Relaxed structures: In5PSb4

Biaxial strain was applied to In5PSb4 in the (0001) plane. Positive strain is tensile. Indices refer to the conventional cell of the ordered crystal (R3m). On the cubic axes of the simpler crystal in which P and Sb aren't told apart, (0001) is of the type {111}. The atoms and the rest of the lattice relaxed, so that the only stress is the imposed one.

In5PSb4 (R3m), relaxed in BEEF-vdW (VASP):
{"group": "R3m", "cell": {"a": 4.634, "c": 56.778}, "sites": [["In", "3a", 0, 0, 0.2023], ["In", "3a", 0, 0, 0.3979], ["In", "3a", 0, 0, 0.6043], ["In", "3a", 0, 0, 0.8001], ["In", "3a", 0, 0, 0.9957], ["P", "3a", 0, 0, 0.6502], ["Sb", "3a", 0, 0, 0.0468], ["Sb", "3a", 0, 0, 0.253], ["Sb", "3a", 0, 0, 0.4488], ["Sb", "3a", 0, 0, 0.8509]]}

In5PSb4 (R3m), relaxed in r2SCAN+SOC (our DFT code):
{"group": "R3m", "cell": {"a": 4.546, "c": 55.719}, "sites": [["In", "3a", 0, 0, 0.2022], ["In", "3a", 0, 0, 0.398], ["In", "3a", 0, 0, 0.6042], ["In", "3a", 0, 0, 0.8001], ["In", "3a", 0, 0, 0.9958], ["P", "3a", 0, 0, 0.6502], ["Sb", "3a", 0, 0, 0.0469], ["Sb", "3a", 0, 0, 0.2529], ["Sb", "3a", 0, 0, 0.4488], ["Sb", "3a", 0, 0, 0.8509]]}

In5PSb4 (R3m), relaxed in HSE06 (our DFT code):
{"group": "R3m", "cell": {"a": 4.541, "c": 55.644}, "sites": [["In", "3a", 0, 0, 0.2021], ["In", "3a", 0, 0, 0.3981], ["In", "3a", 0, 0, 0.6041], ["In", "3a", 0, 0, 0.8001], ["In", "3a", 0, 0, 0.996], ["P", "3a", 0, 0, 0.6501], ["Sb", "3a", 0, 0, 0.047], ["Sb", "3a", 0, 0, 0.2528], ["Sb", "3a", 0, 0, 0.4489], ["Sb", "3a", 0, 0, 0.8509]]}

In5PSb4 (R3m), relaxed in HISS (our DFT code):
{"group": "R3m", "cell": {"a": 4.509, "c": 55.262}, "sites": [["In", "3a", 0, 0, 0.202], ["In", "3a", 0, 0, 0.3981], ["In", "3a", 0, 0, 0.604], ["In", "3a", 0, 0, 0.8001], ["In", "3a", 0, 0, 0.996], ["P", "3a", 0, 0, 0.6501], ["Sb", "3a", 0, 0, 0.047], ["Sb", "3a", 0, 0, 0.2528], ["Sb", "3a", 0, 0, 0.4489], ["Sb", "3a", 0, 0, 0.8509]]}

In5PSb4 (R3m), relaxed in BLYP (SIESTA):
{"group": "R3m", "cell": {"a": 4.722, "c": 57.773}, "sites": [["In", "3a", 0, 0, 0.2021], ["In", "3a", 0, 0, 0.3981], ["In", "3a", 0, 0, 0.604], ["In", "3a", 0, 0, 0.8001], ["In", "3a", 0, 0, 0.996], ["P", "3a", 0, 0, 0.65], ["Sb", "3a", 0, 0, 0.0471], ["Sb", "3a", 0, 0, 0.2528], ["Sb", "3a", 0, 0, 0.449], ["Sb", "3a", 0, 0, 0.8509]]}

In5PSb4 (R3m), -3% biaxial strain in the (0001) plane, relaxed in r2SCAN (our DFT code):
{"group": "R3m", "cell": {"a": 4.411, "c": 56.737}, "sites": [["In", "3a", 0, 0, 0.0038], ["In", "3a", 0, 0, 0.1993], ["In", "3a", 0, 0, 0.3952], ["In", "3a", 0, 0, 0.6014], ["In", "3a", 0, 0, 0.7972], ["P", "3a", 0, 0, 0.3501], ["Sb", "3a", 0, 0, 0.1497], ["Sb", "3a", 0, 0, 0.5517], ["Sb", "3a", 0, 0, 0.7477], ["Sb", "3a", 0, 0, 0.9538]]}

In5PSb4 (R3m), -3% biaxial strain in the (0001) plane, relaxed in PBEsol (our DFT code):
{"group": "R3m", "cell": {"a": 4.385, "c": 56.482}, "sites": [["In", "3a", 0, 0, 0.2029], ["In", "3a", 0, 0, 0.3986], ["In", "3a", 0, 0, 0.6049], ["In", "3a", 0, 0, 0.8007], ["In", "3a", 0, 0, 0.9961], ["P", "3a", 0, 0, 0.65], ["Sb", "3a", 0, 0, 0.0461], ["Sb", "3a", 0, 0, 0.2523], ["Sb", "3a", 0, 0, 0.4482], ["Sb", "3a", 0, 0, 0.8503]]}

In5PSb4 (R3m), -3% biaxial strain in the (0001) plane, relaxed in HSE06 (our DFT code):
{"group": "R3m", "cell": {"a": 4.405, "c": 56.638}, "sites": [["In", "3a", 0, 0, 0.0037], ["In", "3a", 0, 0, 0.1993], ["In", "3a", 0, 0, 0.3953], ["In", "3a", 0, 0, 0.6014], ["In", "3a", 0, 0, 0.7973], ["P", "3a", 0, 0, 0.3502], ["Sb", "3a", 0, 0, 0.1497], ["Sb", "3a", 0, 0, 0.5517], ["Sb", "3a", 0, 0, 0.7477], ["Sb", "3a", 0, 0, 0.9537]]}

In5PSb4 (R3m), -3% biaxial strain in the (0001) plane, relaxed in HISS (our DFT code):
{"group": "R3m", "cell": {"a": 4.374, "c": 56.231}, "sites": [["In", "3a", 0, 0, 0.0036], ["In", "3a", 0, 0, 0.1994], ["In", "3a", 0, 0, 0.3954], ["In", "3a", 0, 0, 0.6013], ["In", "3a", 0, 0, 0.7974], ["P", "3a", 0, 0, 0.3502], ["Sb", "3a", 0, 0, 0.1497], ["Sb", "3a", 0, 0, 0.5517], ["Sb", "3a", 0, 0, 0.7477], ["Sb", "3a", 0, 0, 0.9536]]}

In5PSb4 (R3m), -3% biaxial strain in the (0001) plane, relaxed in BLYP (SIESTA):
{"group": "R3m", "cell": {"a": 4.58, "c": 58.663}, "sites": [["In", "3a", 0, 0, 0.0037], ["In", "3a", 0, 0, 0.1995], ["In", "3a", 0, 0, 0.3955], ["In", "3a", 0, 0, 0.6015], ["In", "3a", 0, 0, 0.7974], ["P", "3a", 0, 0, 0.3503], ["Sb", "3a", 0, 0, 0.1495], ["Sb", "3a", 0, 0, 0.5515], ["Sb", "3a", 0, 0, 0.7476], ["Sb", "3a", 0, 0, 0.9535]]}

In5PSb4 (R3m), -1.5% biaxial strain in the (0001) plane, relaxed in r2SCAN (our DFT code):
{"group": "R3m", "cell": {"a": 4.479, "c": 56.219}, "sites": [["In", "3a", 0, 0, 0.004], ["In", "3a", 0, 0, 0.1996], ["In", "3a", 0, 0, 0.3955], ["In", "3a", 0, 0, 0.6017], ["In", "3a", 0, 0, 0.7975], ["P", "3a", 0, 0, 0.3499], ["Sb", "3a", 0, 0, 0.1494], ["Sb", "3a", 0, 0, 0.5514], ["Sb", "3a", 0, 0, 0.7474], ["Sb", "3a", 0, 0, 0.9534]]}

In5PSb4 (R3m), -1.5% biaxial strain in the (0001) plane, relaxed in PBEsol (our DFT code):
{"group": "R3m", "cell": {"a": 4.453, "c": 55.937}, "sites": [["In", "3a", 0, 0, 0.0041], ["In", "3a", 0, 0, 0.1996], ["In", "3a", 0, 0, 0.3954], ["In", "3a", 0, 0, 0.6017], ["In", "3a", 0, 0, 0.7975], ["P", "3a", 0, 0, 0.3498], ["Sb", "3a", 0, 0, 0.1494], ["Sb", "3a", 0, 0, 0.5515], ["Sb", "3a", 0, 0, 0.7474], ["Sb", "3a", 0, 0, 0.9535]]}

In5PSb4 (R3m), -1.5% biaxial strain in the (0001) plane, relaxed in HSE06 (our DFT code):
{"group": "R3m", "cell": {"a": 4.473, "c": 56.13}, "sites": [["In", "3a", 0, 0, 0.2024], ["In", "3a", 0, 0, 0.3983], ["In", "3a", 0, 0, 0.6044], ["In", "3a", 0, 0, 0.8004], ["In", "3a", 0, 0, 0.9961], ["P", "3a", 0, 0, 0.65], ["Sb", "3a", 0, 0, 0.0467], ["Sb", "3a", 0, 0, 0.2526], ["Sb", "3a", 0, 0, 0.4486], ["Sb", "3a", 0, 0, 0.8506]]}

In5PSb4 (R3m), -1.5% biaxial strain in the (0001) plane, relaxed in HISS (our DFT code):
{"group": "R3m", "cell": {"a": 4.442, "c": 55.734}, "sites": [["In", "3a", 0, 0, 0.0038], ["In", "3a", 0, 0, 0.1996], ["In", "3a", 0, 0, 0.3957], ["In", "3a", 0, 0, 0.6016], ["In", "3a", 0, 0, 0.7977], ["P", "3a", 0, 0, 0.35], ["Sb", "3a", 0, 0, 0.1494], ["Sb", "3a", 0, 0, 0.5514], ["Sb", "3a", 0, 0, 0.7475], ["Sb", "3a", 0, 0, 0.9533]]}

In5PSb4 (R3m), -1.5% biaxial strain in the (0001) plane, relaxed in BLYP (SIESTA):
{"group": "R3m", "cell": {"a": 4.65, "c": 58.207}, "sites": [["In", "3a", 0, 0, 0.0039], ["In", "3a", 0, 0, 0.1997], ["In", "3a", 0, 0, 0.3958], ["In", "3a", 0, 0, 0.6017], ["In", "3a", 0, 0, 0.7977], ["P", "3a", 0, 0, 0.3502], ["Sb", "3a", 0, 0, 0.1493], ["Sb", "3a", 0, 0, 0.5513], ["Sb", "3a", 0, 0, 0.7474], ["Sb", "3a", 0, 0, 0.9532]]}

In5PSb4 (R3m), +1.5% biaxial strain in the (0001) plane, relaxed in r2SCAN (our DFT code):
{"group": "R3m", "cell": {"a": 4.615, "c": 55.238}, "sites": [["In", "3a", 0, 0, 0.0043], ["In", "3a", 0, 0, 0.2002], ["In", "3a", 0, 0, 0.3961], ["In", "3a", 0, 0, 0.6022], ["In", "3a", 0, 0, 0.7981], ["P", "3a", 0, 0, 0.3497], ["Sb", "3a", 0, 0, 0.1489], ["Sb", "3a", 0, 0, 0.5509], ["Sb", "3a", 0, 0, 0.7469], ["Sb", "3a", 0, 0, 0.9528]]}

In5PSb4 (R3m), +1.5% biaxial strain in the (0001) plane, relaxed in PBEsol (our DFT code):
{"group": "R3m", "cell": {"a": 4.589, "c": 54.909}, "sites": [["In", "3a", 0, 0, 0.0045], ["In", "3a", 0, 0, 0.2002], ["In", "3a", 0, 0, 0.396], ["In", "3a", 0, 0, 0.6023], ["In", "3a", 0, 0, 0.7981], ["P", "3a", 0, 0, 0.3494], ["Sb", "3a", 0, 0, 0.1489], ["Sb", "3a", 0, 0, 0.5509], ["Sb", "3a", 0, 0, 0.7469], ["Sb", "3a", 0, 0, 0.9528]]}

In5PSb4 (R3m), +1.5% biaxial strain in the (0001) plane, relaxed in HSE06 (our DFT code):
{"group": "R3m", "cell": {"a": 4.609, "c": 55.178}, "sites": [["In", "3a", 0, 0, 0.2018], ["In", "3a", 0, 0, 0.3979], ["In", "3a", 0, 0, 0.6038], ["In", "3a", 0, 0, 0.7998], ["In", "3a", 0, 0, 0.9958], ["P", "3a", 0, 0, 0.6503], ["Sb", "3a", 0, 0, 0.0473], ["Sb", "3a", 0, 0, 0.253], ["Sb", "3a", 0, 0, 0.4492], ["Sb", "3a", 0, 0, 0.8511]]}

In5PSb4 (R3m), +1.5% biaxial strain in the (0001) plane, relaxed in HISS (our DFT code):
{"group": "R3m", "cell": {"a": 4.577, "c": 54.808}, "sites": [["In", "3a", 0, 0, 0.2018], ["In", "3a", 0, 0, 0.3979], ["In", "3a", 0, 0, 0.6037], ["In", "3a", 0, 0, 0.7998], ["In", "3a", 0, 0, 0.9959], ["P", "3a", 0, 0, 0.6503], ["Sb", "3a", 0, 0, 0.0473], ["Sb", "3a", 0, 0, 0.253], ["Sb", "3a", 0, 0, 0.4492], ["Sb", "3a", 0, 0, 0.8511]]}

In5PSb4 (R3m), +1.5% biaxial strain in the (0001) plane, relaxed in BLYP (SIESTA):
{"group": "R3m", "cell": {"a": 4.792, "c": 57.373}, "sites": [["In", "3a", 0, 0, 0.2019], ["In", "3a", 0, 0, 0.3978], ["In", "3a", 0, 0, 0.6038], ["In", "3a", 0, 0, 0.7998], ["In", "3a", 0, 0, 0.9958], ["P", "3a", 0, 0, 0.6501], ["Sb", "3a", 0, 0, 0.0474], ["Sb", "3a", 0, 0, 0.253], ["Sb", "3a", 0, 0, 0.4492], ["Sb", "3a", 0, 0, 0.8511]]}

In5PSb4 (R3m), +3% biaxial strain in the (0001) plane, relaxed in r2SCAN (our DFT code):
{"group": "R3m", "cell": {"a": 4.684, "c": 54.773}, "sites": [["In", "3a", 0, 0, 0.0044], ["In", "3a", 0, 0, 0.2004], ["In", "3a", 0, 0, 0.3964], ["In", "3a", 0, 0, 0.6024], ["In", "3a", 0, 0, 0.7984], ["P", "3a", 0, 0, 0.3495], ["Sb", "3a", 0, 0, 0.1486], ["Sb", "3a", 0, 0, 0.5506], ["Sb", "3a", 0, 0, 0.7467], ["Sb", "3a", 0, 0, 0.9524]]}

In5PSb4 (R3m), +3% biaxial strain in the (0001) plane, relaxed in PBEsol (our DFT code):
{"group": "R3m", "cell": {"a": 4.656, "c": 54.408}, "sites": [["In", "3a", 0, 0, 0.0046], ["In", "3a", 0, 0, 0.2005], ["In", "3a", 0, 0, 0.3963], ["In", "3a", 0, 0, 0.6026], ["In", "3a", 0, 0, 0.7984], ["P", "3a", 0, 0, 0.3493], ["Sb", "3a", 0, 0, 0.1486], ["Sb", "3a", 0, 0, 0.5506], ["Sb", "3a", 0, 0, 0.7466], ["Sb", "3a", 0, 0, 0.9525]]}

In5PSb4 (R3m), +3% biaxial strain in the (0001) plane, relaxed in BEEF-vdW (VASP):
{"group": "R3m", "cell": {"a": 4.773, "c": 55.88}, "sites": [["In", "3a", 0, 0, 0.2018], ["In", "3a", 0, 0, 0.3975], ["In", "3a", 0, 0, 0.6038], ["In", "3a", 0, 0, 0.7996], ["In", "3a", 0, 0, 0.9954], ["P", "3a", 0, 0, 0.6504], ["Sb", "3a", 0, 0, 0.0474], ["Sb", "3a", 0, 0, 0.2534], ["Sb", "3a", 0, 0, 0.4493], ["Sb", "3a", 0, 0, 0.8514]]}

In5PSb4 (R3m), +3% biaxial strain in the (0001) plane, relaxed in r2SCAN+SOC (our DFT code):
{"group": "R3m", "cell": {"a": 4.682, "c": 54.775}, "sites": [["In", "3a", 0, 0, 0.0045], ["In", "3a", 0, 0, 0.2004], ["In", "3a", 0, 0, 0.3963], ["In", "3a", 0, 0, 0.6025], ["In", "3a", 0, 0, 0.7984], ["P", "3a", 0, 0, 0.3495], ["Sb", "3a", 0, 0, 0.1486], ["Sb", "3a", 0, 0, 0.5506], ["Sb", "3a", 0, 0, 0.7467], ["Sb", "3a", 0, 0, 0.9525]]}

In5PSb4 (R3m), +3% biaxial strain in the (0001) plane, relaxed in HSE06 (our DFT code):
{"group": "R3m", "cell": {"a": 4.677, "c": 54.738}, "sites": [["In", "3a", 0, 0, 0.0044], ["In", "3a", 0, 0, 0.2004], ["In", "3a", 0, 0, 0.3965], ["In", "3a", 0, 0, 0.6024], ["In", "3a", 0, 0, 0.7985], ["P", "3a", 0, 0, 0.3496], ["Sb", "3a", 0, 0, 0.1486], ["Sb", "3a", 0, 0, 0.5506], ["Sb", "3a", 0, 0, 0.7467], ["Sb", "3a", 0, 0, 0.9524]]}

In5PSb4 (R3m), +3% biaxial strain in the (0001) plane, relaxed in HISS (our DFT code):
{"group": "R3m", "cell": {"a": 4.645, "c": 54.382}, "sites": [["In", "3a", 0, 0, 0.0043], ["In", "3a", 0, 0, 0.2004], ["In", "3a", 0, 0, 0.3965], ["In", "3a", 0, 0, 0.6024], ["In", "3a", 0, 0, 0.7985], ["P", "3a", 0, 0, 0.3496], ["Sb", "3a", 0, 0, 0.1487], ["Sb", "3a", 0, 0, 0.5506], ["Sb", "3a", 0, 0, 0.7468], ["Sb", "3a", 0, 0, 0.9524]]}

In5PSb4 (R3m), +3% biaxial strain in the (0001) plane, relaxed in BLYP (SIESTA):
{"group": "R3m", "cell": {"a": 4.863, "c": 56.988}, "sites": [["In", "3a", 0, 0, 0.2017], ["In", "3a", 0, 0, 0.3976], ["In", "3a", 0, 0, 0.6036], ["In", "3a", 0, 0, 0.7996], ["In", "3a", 0, 0, 0.9957], ["P", "3a", 0, 0, 0.6502], ["Sb", "3a", 0, 0, 0.0477], ["Sb", "3a", 0, 0, 0.2532], ["Sb", "3a", 0, 0, 0.4494], ["Sb", "3a", 0, 0, 0.8513]]}

In5PSb4 (R3m), +3% biaxial strain in the (0001) plane, other dimensions held, relaxed in r2SCAN (our DFT code):
{"group": "R3m", "cell": {"a": 4.684, "c": 55.723}, "sites": [["In", "3a", 0, 0, 0.0042], ["In", "3a", 0, 0, 0.2002], ["In", "3a", 0, 0, 0.3962], ["In", "3a", 0, 0, 0.6022], ["In", "3a", 0, 0, 0.7982], ["P", "3a", 0, 0, 0.3498], ["Sb", "3a", 0, 0, 0.1488], ["Sb", "3a", 0, 0, 0.5508], ["Sb", "3a", 0, 0, 0.7469], ["Sb", "3a", 0, 0, 0.9526]]}

In5PSb4 (R3m), +3% biaxial strain in the (0001) plane, other dimensions held, relaxed in PBEsol (our DFT code):
{"group": "R3m", "cell": {"a": 4.656, "c": 55.416}, "sites": [["In", "3a", 0, 0, 0.0044], ["In", "3a", 0, 0, 0.2002], ["In", "3a", 0, 0, 0.3961], ["In", "3a", 0, 0, 0.6023], ["In", "3a", 0, 0, 0.7982], ["P", "3a", 0, 0, 0.3496], ["Sb", "3a", 0, 0, 0.1488], ["Sb", "3a", 0, 0, 0.5508], ["Sb", "3a", 0, 0, 0.7468], ["Sb", "3a", 0, 0, 0.9527]]}

In5PSb4 (R3m), +3% biaxial strain in the (0001) plane, other dimensions held, relaxed in HSE06 (our DFT code):
{"group": "R3m", "cell": {"a": 4.677, "c": 55.643}, "sites": [["In", "3a", 0, 0, 0.0042], ["In", "3a", 0, 0, 0.2002], ["In", "3a", 0, 0, 0.3963], ["In", "3a", 0, 0, 0.6022], ["In", "3a", 0, 0, 0.7983], ["P", "3a", 0, 0, 0.3499], ["Sb", "3a", 0, 0, 0.1488], ["Sb", "3a", 0, 0, 0.5507], ["Sb", "3a", 0, 0, 0.7469], ["Sb", "3a", 0, 0, 0.9526]]}

In5PSb4 (R3m), +3% biaxial strain in the (0001) plane, other dimensions held, relaxed in HISS (our DFT code):
{"group": "R3m", "cell": {"a": 4.645, "c": 55.266}, "sites": [["In", "3a", 0, 0, 0.0041], ["In", "3a", 0, 0, 0.2002], ["In", "3a", 0, 0, 0.3964], ["In", "3a", 0, 0, 0.6021], ["In", "3a", 0, 0, 0.7983], ["P", "3a", 0, 0, 0.3499], ["Sb", "3a", 0, 0, 0.1488], ["Sb", "3a", 0, 0, 0.5507], ["Sb", "3a", 0, 0, 0.7469], ["Sb", "3a", 0, 0, 0.9525]]}

In5PSb4 (R3m), +3% biaxial strain in the (0001) plane, other dimensions held, relaxed in BLYP (SIESTA):
{"group": "R3m", "cell": {"a": 4.863, "c": 57.761}, "sites": [["In", "3a", 0, 0, 0.2018], ["In", "3a", 0, 0, 0.3978], ["In", "3a", 0, 0, 0.6037], ["In", "3a", 0, 0, 0.7998], ["In", "3a", 0, 0, 0.9958], ["P", "3a", 0, 0, 0.65], ["Sb", "3a", 0, 0, 0.0475], ["Sb", "3a", 0, 0, 0.253], ["Sb", "3a", 0, 0, 0.4493], ["Sb", "3a", 0, 0, 0.8512]]}
